Relaxed structures: CoSi

In CoSi, every Co atom was replaced by Ni, Ru, Pd or Pt. Each began in the structure of CoSi, and the atoms and the lattice relaxed within its symmetry.

NiSi (Pm-3m), unstable to distortion according to a learned potential, relaxed in PBEsol (VASP):
{"group": "Pm-3m", "cell": {"a": 2.805}, "sites": [["Ni", "1a", 0, 0, 0], ["Si", "1b", 0.5, 0.5, 0.5]]}

PdSi (Pm-3m), unstable to distortion according to a learned potential, relaxed in PBEsol (VASP):
{"group": "Pm-3m", "cell": {"a": 3.021}, "sites": [["Pd", "1a", 0, 0, 0], ["Si", "1b", 0.5, 0.5, 0.5]]}

PtSi (Pm-3m), held on the lattice of CoSi, relaxed in PBEsol (VASP):
{"group": "Pm-3m", "cell": {"a": 2.753}, "sites": [["Pt", "1a", 0, 0, 0], ["Si", "1b", 0.5, 0.5, 0.5]]}
